Relaxed structures: Ca2Pt4Ga3Al

One point defect at a time was put into Ca2Pt4Ga3Al: Pt vacancy (site 2 of 3); Pt vacancy (site 3 of 3). The perfect cell has 30 atoms. Its lattice was held, and the atoms relaxed.

Ca2Pt4Ga3Al (P-4m2), relaxed in r2SCAN:
{"group": "P-4m2", "cell": {"a": 4.113, "c": 10.937}, "sites": [["Al", "1d", 0, 0, 0.5], ["Ca", "2g", 0, 0.5, 0.7521], ["Ga", "1c", 0.5, 0.5, 0.5], ["Ga", "2g", 0, 0.5, 0.134], ["Pt", "1a", 0, 0, 0], ["Pt", "1b", 0.5, 0.5, 0], ["Pt", "2g", 0, 0.5, 0.3639]]}

Ca2Pt4Ga3Al (P-4m2), relaxed in PBEsol:
{"group": "P-4m2", "cell": {"a": 4.076, "c": 10.966}, "sites": [["Al", "1d", 0, 0, 0.5], ["Ca", "2g", 0, 0.5, 0.7526], ["Ga", "1c", 0.5, 0.5, 0.5], ["Ga", "2g", 0, 0.5, 0.135], ["Pt", "1a", 0, 0, 0], ["Pt", "1b", 0.5, 0.5, 0], ["Pt", "2g", 0, 0.5, 0.3631]]}

A neutral Pt vacancy (site 2 of 3) in Ca2Pt4Ga3Al (P-4m2), 30-atom cell, relaxed in r2SCAN:
{"group": "C222", "cell": {"a": 5.816, "b": 17.448, "c": 10.937}, "sites": [["Al", "2d", 0, 0, 0.5], ["Al", "4h", 0, 0.3342, 0.5], ["Ca", "4k", 0.25, 0.25, 0.7511], ["Ca", "8l", 0.2398, 0.0846, 0.2467], ["Ga", "2c", 0, 0.5, 0.5], ["Ga", "4h", 0, 0.1641, 0.5], ["Ga", "4k", 0.25, 0.25, 0.1338], ["Ga", "8l", 0.2341, 0.4198, 0.8744], ["Pt", "2a", 0, 0, 0], ["Pt", "4g", 0, 0.164, 0], ["Pt", "4g", 0, 0.3318, 0], ["Pt", "4k", 0.25, 0.25, 0.3655], ["Pt", "8l", 0.2462, 0.4178, 0.6402]]}

A neutral Pt vacancy (site 2 of 3) in Ca2Pt4Ga3Al (P-4m2), 30-atom cell, relaxed in PBEsol:
{"group": "C222", "cell": {"a": 5.765, "b": 17.294, "c": 10.966}, "sites": [["Al", "2d", 0, 0, 0.5], ["Al", "4h", 0, 0.3342, 0.5], ["Ca", "4k", 0.25, 0.25, 0.7521], ["Ca", "8l", 0.2377, 0.0849, 0.2471], ["Ga", "2c", 0, 0.5, 0.5], ["Ga", "4h", 0, 0.1641, 0.5], ["Ga", "4k", 0.25, 0.25, 0.1351], ["Ga", "8l", 0.2306, 0.4207, 0.874], ["Pt", "2a", 0, 0, 0], ["Pt", "4g", 0, 0.1637, 0], ["Pt", "4g", 0, 0.3312, 0], ["Pt", "4k", 0.25, 0.25, 0.3648], ["Pt", "8l", 0.2456, 0.4179, 0.6412]]}

A neutral Pt vacancy (site 3 of 3) in Ca2Pt4Ga3Al (P-4m2), 30-atom cell, relaxed in r2SCAN:
29
Lattice="4.1126 4.1126 0 -8.2253 4.1126 0 0 0 10.9373" pbc="T T T"
Pt -2.067 2.058 0.016
Pt -0.001 4.126 0.013
Pt -6.159 6.167 0.016
Pt -4.112 8.212 0.013
Ga -6.161 4.102 1.465
Ga -2.064 4.124 1.465
Ga 2.056 4.113 1.48
Ca -4.108 2.062 2.714
Ca 0 2.056 2.695
Ca -4.117 6.163 2.714
Pt -6.167 4.105 3.991
Pt -2.059 4.12 3.991
Pt 2.056 4.113 3.996
Al -0.001 4.118 5.431
Al -4.112 8.22 5.431
Ga 1.941 2.047 5.504
Ga -1.941 2.066 5.504
Al -4.113 4.113 5.499
Ga -2.056 6.169 5.534
Pt 0.078 6.12 6.929
Pt -4.191 6.218 6.929
Ca -6.163 4.09 8.205
Ca -2.062 4.136 8.205
Ca 2.056 4.113 8.213
Ga -4.098 2.049 9.438
Ga -4.128 6.177 9.438
Ga 0 2.056 9.517
Pt -4.113 4.113 10.907
Pt -2.056 6.169 10.905

A neutral Pt vacancy (site 3 of 3) in Ca2Pt4Ga3Al (P-4m2), 30-atom cell, relaxed in PBEsol:
29
Lattice="4.0763 4.0763 0 -8.1526 4.0763 0 0 0 10.9665" pbc="T T T"
Pt -2.039 2.039 0.005
Pt 0 4.081 0.002
Pt -6.114 6.113 0.005
Pt -4.076 8.148 0.002
Ga -6.111 4.071 1.481
Ga -2.041 4.082 1.481
Ga 2.038 4.076 1.488
Ca -4.074 2.043 2.716
Ca 0 2.038 2.705
Ca -4.079 6.109 2.716
Pt -6.117 4.075 3.996
Pt -2.036 4.078 3.996
Pt 2.038 4.076 3.995
Ga -1.915 2.043 5.536
Ga 1.915 2.033 5.536
Al -4.076 4.076 5.507
Al 0.005 4.078 5.461
Al 4.071 4.075 5.461
Ga -2.038 6.114 5.542
Pt 0.071 6.075 6.962
Pt -4.148 6.153 6.962
Ca -6.11 4.052 8.229
Ca -2.043 4.101 8.229
Ca 2.038 4.076 8.239
Ga -4.061 2.033 9.461
Ga 0 2.038 9.485
Ga -4.091 6.12 9.461
Pt -4.076 4.076 10.946
Pt -2.038 6.114 10.942
